Crystal record: W2NiPt (I4/mmm)

This crystal was built from W2IrPt (Pmmm) by replacing Ir by Ni, then rearranging the Ni and Pt atoms into a pattern of space group I4/mmm.

The geometry is from r2SCAN (VASP, 450 eV cutoff) under symmetry constraints. Single-point runs followed with the hybrid HSE06 (VASP). Values from PBEsol (VASP) and the machine-learned potential MACE-MPA-0 follow a separate relaxation.

Computing times, on virtual CPUs of a shared AMD EPYC server
Method | k-points | One run
r2SCAN (VASP) | 6×6×6 | not given
r2SCAN (GPAW) | 6×6×6 | 26 min on 8 CPUs
PBEsol (VASP) | 6×6×6 | not given
mBEEF (VASP) | 6×6×6 | not given
HSE06 (VASP) | 6×6×6 | not given
MACE-MPA-0 | n/a | under 1 s on 1 CPU
One run is the wall time to compute the 16-atom cell from scratch, at fixed geometry with those k-points, plus any analysis of its bands, orbitals and charges, which differs between methods. HSE06 (VASP) takes its exact exchange from every second k-point along each axis.

The properties listed below are for a state with no moment on Ni. HSE06 tends to make a metal's bands too wide and its moments too large, so a GGA is often nearer to measurement. The density of states is a broadened average over interpolated bands, and can be 20% or more from the value at the Fermi level itself.

{"space_group": "I4/mmm (No. 139)", "abc_angstrom": [7.562, 7.562, 8.016], "angles": [90, 90, 90], "sites": [["W", "8f", 0.25, 0.25, 0.25], ["W", "4e", 0, 0, 0.2343], ["W", "4d", 0, 0.5, 0.25], ["Ni", "8i", 0, 0.2471, 0], ["Pt", "8j", 0.2452, 0.5, 0]]}

Method | Formation energy (eV/atom) | Volume per atom (Å³) | Bulk modulus (GPa) | Density of states within 0.4 eV of E_F (states/eV per atom)
r2SCAN | −0.015 | 14.32 | n/a | 0.78
HSE06 | n/a | n/a | n/a | 0.57
PBEsol | −0.070 | 14.11 | n/a | 0.81
MACE-MPA-0 | −0.066 | 14.55 | 312 | n/a

It has no band gap in r2SCAN, and the states at the Fermi level are mainly W d and Ni d. It has none in HSE06 either. The force field EAM has no result, as it relaxes the crystal to another structure.

At 0 K, MACE-MPA-0 finds no imaginary vibration at the zone centre. In r2SCAN another ordering, of space group Pmmm, lies 15 meV/atom lower.